Crystal record: ZnB2S4 (I-42m)

This crystal was built from ZnGa2S4 (I-42m) by replacing Ga by B.

The geometry is from PBEsol (420 eV cutoff) under symmetry constraints. Single-point runs followed with the hybrid HSE03 and r2SCAN. Values from the machine-learned potential PET-OMat-S follow a separate relaxation.

Computing times, on virtual CPUs of a shared Intel Xeon (Granite Rapids) server
Method | k-points | One run
PBEsol | 10×10×10 | 79 s on 1 CPU
r2SCAN | 10×10×10 | 62 s on 1 CPU
HSE03 | 6×6×6 | 5.2 min on 1 CPU
PET-OMat-S | n/a | under 1 s on 1 CPU
One run is the wall time to compute the 7-atom cell from scratch, at fixed geometry with those k-points, plus any analysis of its bands, orbitals and charges, which differs between methods.

The formation energy's elemental references include the S8 molecule.

Property | Method and value
Band gap (eV) | PBEsol gives 1.43, HSE03 gives 2.33, r2SCAN gives 1.88
Formation energy (eV/atom) | PBEsol gives −0.456, PET-OMat-S gives −0.394
Volume per atom (Å³) | PBEsol gives 15.28, PET-OMat-S gives 15.84
Bulk modulus (GPa) | PET-OMat-S gives 78

In PBEsol the gap is nearly direct; the valence edge is mainly S p; the conduction edge is mainly B p and S s.

At 0 K, PET-OMat-S finds no imaginary vibration in a supercell of 56 atoms.

The crystal is tetragonal, I-42m (No. 121), with a = 4.517 Å, c = 10.489 Å. Its sites are S 8i (0.268, 0.268, 0.3575); Zn 2b (0, 0, 1/2); B 4d (0, 1/2, 1/4). Zn has 4 S at 2.27 Å; B has 4 S at 1.96 Å.